Trigonal RuTlTeO6 from first principles

The starting structure is a calculated one from the Alexandria database (agm005068734).

How was it computed?
PBEsol: plane-wave DFT (our DFT code), gave the structure
HSE06: hybrid DFT (our DFT code), at the PBEsol geometry
r2SCAN: meta-GGA DFT (VASP), at the PBEsol geometry

Computing times, on virtual CPUs of a shared AMD EPYC server
Method | k-points | One run
PBEsol (our DFT code) | 7×7×6 | 78 s on 1 CPU
r2SCAN (VASP) | 7×7×6 | not given
mTASK (VASP) | 7×7×6 | not given
HSE06 (our DFT code) | 7×7×6 | 82 s on 8 CPUs
HISS (our DFT code) | 7×7×6 | 81 s on 8 CPUs
PBEsol+DMFT (w2dynamics) | 6×8×8 | not given
One run is the wall time to compute the 9-atom cell from scratch, at fixed geometry with those k-points, plus any analysis of its bands, orbitals and charges, which differs between methods. DMFT's k-points and times are for primitive cells, which can have fewer atoms, and one run covers its bands and all the iterations of its loop.

HSE06 tends to make a metal's bands too wide and its moments too large, so a GGA is often nearer to measurement. The density of states is a broadened average over interpolated bands, and can be 20% or more from the value at the Fermi level itself. Bulk RuTlTeO6 was computed with parallel spins. At its relaxed geometry under PBEsol, the lower of two antiparallel starts ends about 35 meV per magnetic atom higher, and no other order was tried.

Where are the atoms?
{"space_group": "P312 (No. 149)", "abc_angstrom": [5.256, 5.256, 5.094], "angles": [90, 90, 120], "sites": [["O", "6l", 0.0046, 0.6235, 0.285], ["Ru", "1d", 0.3333, 0.6667, 0.5], ["Te", "1f", 0.6667, 0.3333, 0.5], ["Tl", "1a", 0, 0, 0]]}

What does the calculation predict?
Property | Method and value
Formation energy (eV/atom) | PBEsol gives −0.950
Spin moment per atom (μB) | PBEsol gives 0.13, HSE06 gives 0.12, r2SCAN gives 0.14
Volume per atom (Å³) | PBEsol gives 13.54
Bulk modulus (GPa) | PBEsol gives 43
Density of states at E_F (states/eV per atom) | PBEsol gives 0.33, HSE06 gives 0.05, r2SCAN gives 0.24
Shear modulus (GPa) | PBEsol gives 32

It has no band gap in PBEsol, and the states at the Fermi level are mainly Ru d and O p. It has none in HSE06 or HISS either. The machine-learned potential MACE-MPA-0 has no result, as it relaxes the parent to another structure. Dynamical mean-field theory (PBEsol+DMFT in w2dynamics; U = 4.8 eV and J = 0.62 eV on Ru d; a static U of 8 eV on O p and 2 eV on Te p) describes the paramagnet at 600 K. Such results depend on U and J, and some true Mott insulators stay metals. The paramagnet is a metal whose quasiparticles are damped, so its mass enhancement is rough. It has a mass enhancement of 2.1 and unscreened d moments of up to 0.9 μB.

What is known of its stability?
At 0 K, PBEsol finds no imaginary vibration at the zone centre.